Relaxed structures: Zr2TaVGe2

In Zr2TaVGe2, every Zr atom was replaced by Ti or Nb. Each began in the structure of Zr2TaVGe2, and the atoms and the lattice relaxed within its symmetry.

Zr2TaVGe2 (Immm), relaxed in AM05 (VASP):
{"group": "Immm", "cell": {"a": 3.612, "b": 3.913, "c": 14.648}, "sites": [["Ge", "4i", 0, 0, 0.3693], ["Ta", "2b", 0, 0.5, 0.5], ["V", "2d", 0, 0.5, 0], ["Zr", "4i", 0, 0, 0.1769]]}

Zr2TaVGe2 (Immm), relaxed in SG4 (VASP):
{"group": "Immm", "cell": {"a": 3.624, "b": 3.908, "c": 14.648}, "sites": [["Ge", "4i", 0, 0, 0.3693], ["Ta", "2b", 0, 0.5, 0.5], ["V", "2d", 0, 0.5, 0], ["Zr", "4i", 0, 0, 0.177]]}

Zr2TaVGe2 (Immm), relaxed in r2SCAN+SOC (our DFT code):
{"group": "Immm", "cell": {"a": 3.69, "b": 3.897, "c": 14.751}, "sites": [["Ge", "4i", 0, 0, 0.3696], ["Ta", "2b", 0, 0.5, 0.5], ["V", "2d", 0, 0.5, 0], ["Zr", "4i", 0, 0, 0.1768]]}

Zr2TaVGe2 (Immm), relaxed in HSEsol+SOC (our DFT code):
{"group": "Immm", "cell": {"a": 3.628, "b": 3.87, "c": 14.676}, "sites": [["Ge", "4i", 0, 0, 0.3702], ["Ta", "2b", 0, 0.5, 0.5], ["V", "2d", 0, 0.5, 0], ["Zr", "4i", 0, 0, 0.178]]}

Zr2TaVGe2 (Immm), relaxed in optB88-vdW (CP2K):
{"group": "Immm", "cell": {"a": 3.709, "b": 3.919, "c": 14.845}, "sites": [["Ge", "4i", 0, 0, 0.3687], ["Ta", "2b", 0, 0.5, 0.5], ["V", "2d", 0, 0.5, 0], ["Zr", "4i", 0, 0, 0.1769]]}

Ti2TaVGe2 (Immm), relaxed in SG4 (VASP):
{"group": "Immm", "cell": {"a": 3.424, "b": 3.893, "c": 14.033}, "sites": [["Ge", "4i", 0, 0, 0.3613], ["Ta", "2b", 0, 0.5, 0.5], ["Ti", "4i", 0, 0, 0.1753], ["V", "2d", 0, 0.5, 0]]}

Ti2TaVGe2 (Immm), relaxed in r2SCAN+SOC (our DFT code):
{"group": "Immm", "cell": {"a": 3.493, "b": 3.87, "c": 14.092}, "sites": [["Ge", "4i", 0, 0, 0.3612], ["Ta", "2b", 0, 0.5, 0.5], ["Ti", "4i", 0, 0, 0.1749], ["V", "2d", 0, 0.5, 0]]}

Ti2TaVGe2 (Immm), relaxed in HSEsol+SOC (our DFT code):
{"group": "Immm", "cell": {"a": 3.441, "b": 3.832, "c": 13.996}, "sites": [["Ge", "4i", 0, 0, 0.3617], ["Ta", "2b", 0, 0.5, 0.5], ["Ti", "4i", 0, 0, 0.1766], ["V", "2d", 0, 0.5, 0]]}

Ti2TaVGe2 (Immm), relaxed in optB88-vdW (CP2K):
{"group": "Immm", "cell": {"a": 3.516, "b": 3.889, "c": 14.175}, "sites": [["Ge", "4i", 0, 0, 0.3599], ["Ta", "2b", 0, 0.5, 0.5], ["Ti", "4i", 0, 0, 0.1743], ["V", "2d", 0, 0.5, 0]]}

Nb2TaVGe2 (Immm), relaxed in AM05 (VASP):
{"group": "Immm", "cell": {"a": 3.45, "b": 3.911, "c": 14.174}, "sites": [["Ge", "4i", 0, 0, 0.3651], ["Nb", "4i", 0, 0, 0.1772], ["Ta", "2b", 0, 0.5, 0.5], ["V", "2d", 0, 0.5, 0]]}

Nb2TaVGe2 (Immm), relaxed in SG4 (VASP):
{"group": "Immm", "cell": {"a": 3.456, "b": 3.904, "c": 14.152}, "sites": [["Ge", "4i", 0, 0, 0.3649], ["Nb", "4i", 0, 0, 0.1773], ["Ta", "2b", 0, 0.5, 0.5], ["V", "2d", 0, 0.5, 0]]}

Nb2TaVGe2 (Immm), relaxed in r2SCAN+SOC (our DFT code):
{"group": "Immm", "cell": {"a": 3.525, "b": 3.887, "c": 14.211}, "sites": [["Ge", "4i", 0, 0, 0.3649], ["Nb", "4i", 0, 0, 0.1768], ["Ta", "2b", 0, 0.5, 0.5], ["V", "2d", 0, 0.5, 0]]}

Nb2TaVGe2 (Immm), relaxed in HSEsol+SOC (our DFT code):
{"group": "Immm", "cell": {"a": 3.489, "b": 3.843, "c": 14.097}, "sites": [["Ge", "4i", 0, 0, 0.3651], ["Nb", "4i", 0, 0, 0.1774], ["Ta", "2b", 0, 0.5, 0.5], ["V", "2d", 0, 0.5, 0]]}

Nb2TaVGe2 (Immm), relaxed in optB88-vdW (CP2K):
{"group": "Immm", "cell": {"a": 3.545, "b": 3.927, "c": 14.323}, "sites": [["Ge", "4i", 0, 0, 0.3643], ["Nb", "4i", 0, 0, 0.1761], ["Ta", "2b", 0, 0.5, 0.5], ["V", "2d", 0, 0.5, 0]]}

Nb2TaVGe2 (Immm), held on the lattice of Zr2TaVGe2, relaxed in r2SCAN (our DFT code):
{"group": "Immm", "cell": {"a": 3.69, "b": 3.898, "c": 14.753}, "sites": [["Ge", "4i", 0, 0, 0.3653], ["Nb", "4i", 0, 0, 0.1763], ["Ta", "2b", 0, 0.5, 0.5], ["V", "2d", 0, 0.5, 0]]}

Nb2TaVGe2 (Immm), held on the lattice of Zr2TaVGe2, relaxed in PBEsol (our DFT code):
{"group": "Immm", "cell": {"a": 3.623, "b": 3.901, "c": 14.638}, "sites": [["Ge", "4i", 0, 0, 0.3653], ["Nb", "4i", 0, 0, 0.1767], ["Ta", "2b", 0, 0.5, 0.5], ["V", "2d", 0, 0.5, 0]]}

Nb2TaVGe2 (Immm), held on the lattice of Zr2TaVGe2, relaxed in SG4 (VASP):
{"group": "Immm", "cell": {"a": 3.624, "b": 3.908, "c": 14.648}, "sites": [["Ge", "4i", 0, 0, 0.3654], ["Nb", "4i", 0, 0, 0.1769], ["Ta", "2b", 0, 0.5, 0.5], ["V", "2d", 0, 0.5, 0]]}

Nb2TaVGe2 (Immm), held on the lattice of Zr2TaVGe2, relaxed in r2SCAN+SOC (our DFT code):
{"group": "Immm", "cell": {"a": 3.69, "b": 3.897, "c": 14.751}, "sites": [["Ge", "4i", 0, 0, 0.3654], ["Nb", "4i", 0, 0, 0.1762], ["Ta", "2b", 0, 0.5, 0.5], ["V", "2d", 0, 0.5, 0]]}

Nb2TaVGe2 (Immm), held on the lattice of Zr2TaVGe2, relaxed in HSEsol+SOC (our DFT code):
{"group": "Immm", "cell": {"a": 3.629, "b": 3.869, "c": 14.677}, "sites": [["Ge", "4i", 0, 0, 0.3658], ["Nb", "4i", 0, 0, 0.1777], ["Ta", "2b", 0, 0.5, 0.5], ["V", "2d", 0, 0.5, 0]]}

Nb2TaVGe2 (Immm), held on the lattice of Zr2TaVGe2, relaxed in optB88-vdW (CP2K):
{"group": "Immm", "cell": {"a": 3.709, "b": 3.919, "c": 14.845}, "sites": [["Ge", "4i", 0, 0, 0.3647], ["Nb", "4i", 0, 0, 0.1757], ["Ta", "2b", 0, 0.5, 0.5], ["V", "2d", 0, 0.5, 0]]}
